Computed properties of SrMgAg2In2 (P-3m1)

The starting structure is a calculated one from the Alexandria database (agm004744617).

We optimised the atoms and lattice with plane-wave r2SCAN, keeping the symmetry. For comparison we relaxed it with the hybrid HSE06.

Computing times, on virtual CPUs of a shared AMD EPYC server
Method | k-points | One run
r2SCAN | 9×9×5 | 47 s on 1 CPU
r2SCAN+SOC | 9×9×5 | 65 s on 2 CPUs
HSE06 | 7×7×4 | 42 s on 4 CPUs
HISS | 7×7×4 | 44 s on 4 CPUs
One run is the wall time to compute the 6-atom cell from scratch, at fixed geometry with those k-points, plus any analysis of its bands, orbitals and charges, which differs between methods.

The plasma energy is the unscreened one, from the bands' slopes on the Fermi surface, which was sampled on a fine grid of its own, and not on the k-mesh. It is not the plasmon's energy, which is shifted by transitions between bands. Among metals that have been measured, Drude fits to optical data mostly come within 10% of such values for simple and noble metals. They are up to about 40% lower for transition metals and their compounds, and lower still for strongly correlated ones. The mean over directions is a root mean square, and can be far from the value in any one direction: here the values in the basal plane and along c differ by a factor of up to 2.0. The resistivity is only the part that phonons cause in a perfect, ordered crystal, by the Boltzmann equation with harmonic phonons and no thermal expansion. In tests, half of 74 compounds measured 1.1 to 2 times r2SCAN's value, or 1.2 to 2.1 times PBEsol's, in part from their defects. A quarter measured more, carbides often several times as much, and a few about a third less than was computed. The mean over directions is the inverse of the mean conductivity, and is near a polycrystal's value. HSE06 tends to make a metal's bands too wide and its moments too large, so a GGA is often nearer to measurement.

The crystal is trigonal (P-3m1). Its primitive cell in POSCAR format:
SrMgAg2In2
1.0
4.7576 0 0
-2.3788 4.1202 0
0 0 7.6139
Mg Sr Ag In
1 1 2 2
Direct
0 0 0.5
0 0 0
0.3333 0.6667 0.3264
0.6667 0.3333 0.6736
0.3333 0.6667 0.7114
0.6667 0.3333 0.2886

Method | Formation energy (eV/atom) | Volume per atom (Å³) | Resistivity from phonons at 300 K (mean over directions), in μΩ cm | Drude plasma energy (mean over directions), in eV
r2SCAN | −0.322 | 24.88 | 16.6 | 5.26
HSE06 | −0.296 | 25.25 | n/a | n/a

It has no band gap in r2SCAN. It has none in HSE06 or HISS either.

At 0 K, r2SCAN finds no imaginary vibration in a supercell of 108 atoms.